Computed properties of Fe2Co8Ni5Pd (Cm)

This crystal was built from FeCo4Pd3 (Pm; itself made from Co by substitution) by replacing 83.3% of the Pd by Ni in an ordered pattern.

How was it computed?
r2SCAN: meta-GGA DFT (VASP), gave the structure
PBEsol: plane-wave DFT (VASP), relaxed for itself

Computing times, on virtual CPUs of a shared Intel Xeon server
Method | k-points | One run
r2SCAN (VASP) | 7×7×4 | 15 min on 16 CPUs
PBEsol (VASP) | 7×7×4 | 5.1 min on 16 CPUs
One run is the wall time to compute the 16-atom cell from scratch, at fixed geometry with those k-points, plus any analysis of its bands, orbitals and charges, which differs between methods.

r2SCAN tends to overstate a metal's moments. The spins were started parallel, and another order may lie lower.

Where are the atoms?
data_Fe2Co8Ni5Pd
_symmetry_space_group_name_H-M 'Cm'
_symmetry_Int_Tables_number 8
_cell_length_a 8.619
_cell_length_b 5.02
_cell_length_c 8.695
_cell_angle_alpha 90
_cell_angle_beta 108.98
_cell_angle_gamma 90
loop_
_atom_site_label
_atom_site_fract_x
_atom_site_fract_y
_atom_site_fract_z
Fe1 0.498 0.2478 0.7452
Co1 0.7431 0 0.7452
Co2 0.2481 0 0.749
Co3 0.7506 0 0.251
Co4 0.2562 0 0.2555
Co5 0.0031 0 0.4938
Co6 0.5037 0 0.4949
Co7 0.0001 0.253 0.2576
Ni1 0.2484 0.25 0.0003
Ni2 0.2533 0.25 0.5004
Ni3 0.4975 0 0.0018
Pd1 0.9982 0 0.0019

What is known of its stability?
At 0 K, the machine-learned potential PET-OMat-S finds no imaginary vibration in a supercell of 64 atoms. Its r2SCAN energy of mixing from FeCo4Pd3 and FeCo4Ni3 in the Pm structure is +7 meV/atom.

What does the calculation predict?
Formation energy (eV/atom): r2SCAN gives 0.002, PBEsol gives 0.028
Spin moment per atom (μB): r2SCAN gives 1.51, PBEsol gives 1.34
Volume per atom (Å³): r2SCAN gives 11.12, PBEsol gives 10.77

It has no band gap in r2SCAN, and the states at the Fermi level are mainly Co d and Ni d.